Relaxed structures: CdHgSSe

Biaxial strain was applied to CdHgSSe in the (0001) plane. Positive strain is tensile. Indices refer to the conventional cell of the ordered crystal (P3m1). The atoms and the rest of the lattice relaxed, so that the only stress is the imposed one.

CdHgSSe (P3m1), relaxed in AM05 (VASP):
{"group": "P3m1", "cell": {"a": 4.249, "c": 6.946}, "sites": [["Cd", "1c", "2/3", "1/3", 0.9886], ["Hg", "1a", 0, 0, 0.5127], ["S", "1a", 0, 0, 0.8808], ["Se", "1c", "2/3", "1/3", 0.3719]]}

CdHgSSe (P3m1), relaxed in TPSS (VASP):
{"group": "P3m1", "cell": {"a": 4.32, "c": 7.031}, "sites": [["Cd", "1c", "2/3", "1/3", 0.9879], ["Hg", "1a", 0, 0, 0.5116], ["S", "1a", 0, 0, 0.8824], ["Se", "1c", "2/3", "1/3", 0.3721]]}

CdHgSSe (P3m1), relaxed in PBEsol+D3(BJ) (SIESTA):
{"group": "P3m1", "cell": {"a": 4.212, "c": 6.911}, "sites": [["Cd", "1c", "2/3", "1/3", 0.9871], ["Hg", "1a", 0, 0, 0.5159], ["S", "1a", 0, 0, 0.8818], ["Se", "1c", "2/3", "1/3", 0.3693]]}

CdHgSSe (P3m1), -0.8% biaxial strain in the (0001) plane, relaxed in r2SCAN (VASP):
{"group": "P3m1", "cell": {"a": 4.235, "c": 7.027}, "sites": [["Cd", "1c", "2/3", "1/3", 0.99], ["Hg", "1a", 0, 0, 0.515], ["S", "1a", 0, 0, 0.8795], ["Se", "1c", "2/3", "1/3", 0.3695]]}

CdHgSSe (P3m1), -0.8% biaxial strain in the (0001) plane, relaxed in PBEsol (GPAW):
{"group": "P3m1", "cell": {"a": 4.194, "c": 6.973}, "sites": [["Cd", "1c", "2/3", "1/3", 0.9899], ["Hg", "1a", 0, 0, 0.5157], ["S", "1a", 0, 0, 0.8801], ["Se", "1c", "2/3", "1/3", 0.3683]]}

CdHgSSe (P3m1), -0.8% biaxial strain in the (0001) plane, relaxed in TPSS (VASP):
{"group": "P3m1", "cell": {"a": 4.285, "c": 7.083}, "sites": [["Cd", "1c", "2/3", "1/3", 0.9895], ["Hg", "1a", 0, 0, 0.5137], ["S", "1a", 0, 0, 0.8806], ["Se", "1c", "2/3", "1/3", 0.3702]]}

CdHgSSe (P3m1), -0.8% biaxial strain in the (0001) plane, relaxed in PBEsol+D3(BJ) (SIESTA):
{"group": "P3m1", "cell": {"a": 4.178, "c": 6.972}, "sites": [["Cd", "1c", "2/3", "1/3", 0.9891], ["Hg", "1a", 0, 0, 0.5181], ["S", "1a", 0, 0, 0.8796], ["Se", "1c", "2/3", "1/3", 0.3672]]}

CdHgSSe (P3m1), -1.6% biaxial strain in the (0001) plane, relaxed in r2SCAN (VASP):
{"group": "P3m1", "cell": {"a": 4.201, "c": 7.079}, "sites": [["Cd", "1c", "2/3", "1/3", 0.9917], ["Hg", "1a", 0, 0, 0.5171], ["S", "1a", 0, 0, 0.8776], ["Se", "1c", "2/3", "1/3", 0.3676]]}

CdHgSSe (P3m1), -1.6% biaxial strain in the (0001) plane, relaxed in PBEsol (GPAW):
{"group": "P3m1", "cell": {"a": 4.16, "c": 7.025}, "sites": [["Cd", "1c", "2/3", "1/3", 0.9916], ["Hg", "1a", 0, 0, 0.5178], ["S", "1a", 0, 0, 0.8782], ["Se", "1c", "2/3", "1/3", 0.3664]]}

CdHgSSe (P3m1), -1.6% biaxial strain in the (0001) plane, relaxed in TPSS (VASP):
{"group": "P3m1", "cell": {"a": 4.251, "c": 7.135}, "sites": [["Cd", "1c", "2/3", "1/3", 0.9912], ["Hg", "1a", 0, 0, 0.5158], ["S", "1a", 0, 0, 0.8787], ["Se", "1c", "2/3", "1/3", 0.3683]]}

CdHgSSe (P3m1), -1.6% biaxial strain in the (0001) plane, relaxed in PBEsol+D3(BJ) (SIESTA):
{"group": "P3m1", "cell": {"a": 4.144, "c": 7.032}, "sites": [["Cd", "1c", "2/3", "1/3", 0.9911], ["Hg", "1a", 0, 0, 0.5202], ["S", "1a", 0, 0, 0.8775], ["Se", "1c", "2/3", "1/3", 0.3652]]}

CdHgSSe (P3m1), -2.4% biaxial strain in the (0001) plane, relaxed in r2SCAN (VASP):
{"group": "P3m1", "cell": {"a": 4.167, "c": 7.132}, "sites": [["Cd", "1c", "2/3", "1/3", 0.9936], ["Hg", "1a", 0, 0, 0.5192], ["S", "1a", 0, 0, 0.8756], ["Se", "1c", "2/3", "1/3", 0.3657]]}

CdHgSSe (P3m1), -2.4% biaxial strain in the (0001) plane, relaxed in PBEsol (GPAW):
{"group": "P3m1", "cell": {"a": 4.126, "c": 7.078}, "sites": [["Cd", "1c", "2/3", "1/3", 0.9934], ["Hg", "1a", 0, 0, 0.5198], ["S", "1a", 0, 0, 0.8762], ["Se", "1c", "2/3", "1/3", 0.3645]]}

CdHgSSe (P3m1), -2.4% biaxial strain in the (0001) plane, relaxed in AM05 (VASP):
{"group": "P3m1", "cell": {"a": 4.147, "c": 7.091}, "sites": [["Cd", "1c", "2/3", "1/3", 0.9933], ["Hg", "1a", 0, 0, 0.5188], ["S", "1a", 0, 0, 0.8754], ["Se", "1c", "2/3", "1/3", 0.3665]]}

CdHgSSe (P3m1), -2.4% biaxial strain in the (0001) plane, relaxed in TPSS (VASP):
{"group": "P3m1", "cell": {"a": 4.216, "c": 7.188}, "sites": [["Cd", "1c", "2/3", "1/3", 0.993], ["Hg", "1a", 0, 0, 0.5179], ["S", "1a", 0, 0, 0.8768], ["Se", "1c", "2/3", "1/3", 0.3663]]}

CdHgSSe (P3m1), -2.4% biaxial strain in the (0001) plane, relaxed in PBEsol+D3(BJ) (SIESTA):
{"group": "P3m1", "cell": {"a": 4.11, "c": 7.09}, "sites": [["Cd", "1c", "2/3", "1/3", 0.9931], ["Hg", "1a", 0, 0, 0.5222], ["S", "1a", 0, 0, 0.8754], ["Se", "1c", "2/3", "1/3", 0.3633]]}

CdHgSSe (P3m1), -2.4% biaxial strain in the (0001) plane, other dimensions held, relaxed in r2SCAN (VASP):
{"group": "P3m1", "cell": {"a": 4.167, "c": 6.975}, "sites": [["Cd", "1c", "2/3", "1/3", 0.9908], ["Hg", "1a", 0, 0, 0.517], ["S", "1a", 0, 0, 0.8786], ["Se", "1c", "2/3", "1/3", 0.3675]]}

CdHgSSe (P3m1), -2.4% biaxial strain in the (0001) plane, other dimensions held, relaxed in PBEsol (GPAW):
{"group": "P3m1", "cell": {"a": 4.126, "c": 6.921}, "sites": [["Cd", "1c", "2/3", "1/3", 0.9906], ["Hg", "1a", 0, 0, 0.5178], ["S", "1a", 0, 0, 0.8794], ["Se", "1c", "2/3", "1/3", 0.3662]]}

CdHgSSe (P3m1), -2.4% biaxial strain in the (0001) plane, other dimensions held, relaxed in TPSS (VASP):
{"group": "P3m1", "cell": {"a": 4.216, "c": 7.031}, "sites": [["Cd", "1c", "2/3", "1/3", 0.9903], ["Hg", "1a", 0, 0, 0.5158], ["S", "1a", 0, 0, 0.8798], ["Se", "1c", "2/3", "1/3", 0.3681]]}

CdHgSSe (P3m1), -2.4% biaxial strain in the (0001) plane, other dimensions held, relaxed in PBEsol+D3(BJ) (SIESTA):
{"group": "P3m1", "cell": {"a": 4.11, "c": 6.911}, "sites": [["Cd", "1c", "2/3", "1/3", 0.9894], ["Hg", "1a", 0, 0, 0.5201], ["S", "1a", 0, 0, 0.8793], ["Se", "1c", "2/3", "1/3", 0.3651]]}
